Relaxed structures: Au2CuSn3

The amount of Sb in Au2CuSn3 was varied, by putting it in place of one Sn atom (site 1 of 3) in cells of 36 and 12 atoms. In each cell the atoms and the lattice relaxed.

Au2CuSn3 (P-3m1), relaxed in PBE (GPAW):
{"group": "P-3m1", "cell": {"a": 4.34, "c": 16.387}, "sites": [["Au", "1a", 0, 0, 0], ["Au", "1b", 0, 0, 0.5], ["Au", "2c", 0, 0, 0.3236], ["Cu", "2c", 0, 0, 0.1622], ["Sn", "2d", "1/3", "2/3", 0.0875], ["Sn", "2d", "1/3", "2/3", 0.4125], ["Sn", "2d", "1/3", "2/3", 0.7626]]}

Au2CuSn3 (P-3m1), relaxed in rSCAN (GPAW):
{"group": "P-3m1", "cell": {"a": 4.292, "c": 16.24}, "sites": [["Au", "1a", 0, 0, 0], ["Au", "1b", 0, 0, 0.5], ["Au", "2c", 0, 0, 0.3233], ["Cu", "2c", 0, 0, 0.1621], ["Sn", "2d", "1/3", "2/3", 0.0881], ["Sn", "2d", "1/3", "2/3", 0.4122], ["Sn", "2d", "1/3", "2/3", 0.7634]]}

Au2CuSn3 (P-3m1), relaxed in optB88-vdW (SIESTA):
{"group": "P-3m1", "cell": {"a": 4.392, "c": 16.384}, "sites": [["Au", "1a", 0, 0, 0], ["Au", "1b", 0, 0, 0.5], ["Au", "2c", 0, 0, 0.3228], ["Cu", "2c", 0, 0, 0.162], ["Sn", "2d", "1/3", "2/3", 0.0875], ["Sn", "2d", "1/3", "2/3", 0.4121], ["Sn", "2d", "1/3", "2/3", 0.7633]]}

Sb substituting for Sn (site 1 of 3) in Au2CuSn3 (P-3m1), 5.56% Sb, relaxed in PBE (GPAW):
{"group": "P31m", "cell": {"a": 7.522, "c": 16.38}, "sites": [["Au", "3c", 0, 0.3317, 0.9999], ["Au", "3c", 0, 0.3325, 0.5], ["Au", "3c", 0, 0.3335, 0.6766], ["Au", "3c", 0, 0.3366, 0.3238], ["Cu", "3c", 0, 0.3308, 0.1623], ["Cu", "3c", 0, 0.3338, 0.8379], ["Sb", "1a", 0, 0, 0.2364], ["Sn", "1a", 0, 0, 0.5886], ["Sn", "1a", 0, 0, 0.9117], ["Sn", "2b", "1/3", "2/3", 0.2362], ["Sn", "2b", "1/3", "2/3", 0.5876], ["Sn", "2b", "1/3", "2/3", 0.9124], ["Sn", "3c", 0, 0.6652, 0.0873], ["Sn", "3c", 0, 0.6661, 0.4125], ["Sn", "3c", 0, 0.6667, 0.7633]]}

Sb substituting for Sn (site 1 of 3) in Au2CuSn3 (P-3m1), 5.56% Sb, relaxed in optB88-vdW (SIESTA):
{"group": "P31m", "cell": {"a": 7.616, "c": 16.391}, "sites": [["Au", "3c", 0, 0.3315, 0.9998], ["Au", "3c", 0, 0.3331, 0.6774], ["Au", "3c", 0, 0.3331, 0.5002], ["Au", "3c", 0, 0.3377, 0.3232], ["Cu", "3c", 0, 0.3311, 0.162], ["Cu", "3c", 0, 0.3342, 0.8381], ["Sb", "1a", 0, 0, 0.2354], ["Sn", "1a", 0, 0, 0.5884], ["Sn", "1a", 0, 0, 0.9114], ["Sn", "2b", "1/3", "2/3", 0.2357], ["Sn", "2b", "1/3", "2/3", 0.588], ["Sn", "2b", "1/3", "2/3", 0.9125], ["Sn", "3c", 0, 0.6649, 0.0873], ["Sn", "3c", 0, 0.6666, 0.7638], ["Sn", "3c", 0, 0.6668, 0.4123]]}

Sb substituting for Sn (site 1 of 3) in Au2CuSn3 (P-3m1), 16.7% Sb, relaxed in PBE (GPAW):
12
Lattice="4.356 0 0 -2.178 3.7724 0 0 0 16.3508" pbc="T T T"
Sn 0 2.515 1.416
Cu 0 0 2.66
Sb 2.178 1.257 3.847
Au 0 0 5.311
Sn 0 2.515 6.752
Au 0 0 8.178
Sn 2.178 1.257 9.629
Au 0 0 11.062
Sn 0 2.515 12.48
Cu 0 0 13.697
Sn 2.178 1.257 14.904
Au 0 0 16.346

Sb substituting for Sn (site 1 of 3) in Au2CuSn3 (P-3m1), 16.7% Sb, relaxed in rSCAN (GPAW):
12
Lattice="4.3103 0 0 -2.1552 3.7328 0 0 0 16.2254" pbc="T T T"
Sn 0 2.489 1.401
Cu 0 0 2.637
Sb 2.155 1.244 3.806
Au 0 0 5.273
Sn 0 2.489 6.712
Au 0 0 8.119
Sn 2.155 1.244 9.553
Au 0 0 10.982
Sn 0 2.489 12.394
Cu 0 0 13.592
Sn 2.155 1.244 14.778
Au 0 0 16.217

Sb substituting for Sn (site 1 of 3) in Au2CuSn3 (P-3m1), 16.7% Sb, relaxed in optB88-vdW (SIESTA):
12
Lattice="4.4145 0 0 -2.2073 3.8231 0 0 0 16.3492" pbc="T T T"
Sn 0 2.549 1.404
Cu 0 0 2.654
Sb 2.207 1.274 3.837
Au 0 0 5.308
Sn 0 2.549 6.751
Au 0 0 8.185
Sn 2.207 1.274 9.634
Au 0 0 11.074
Sn 0 2.549 12.485
Cu 0 0 13.696
Sn 2.207 1.274 14.902
Au 0 0 16.339
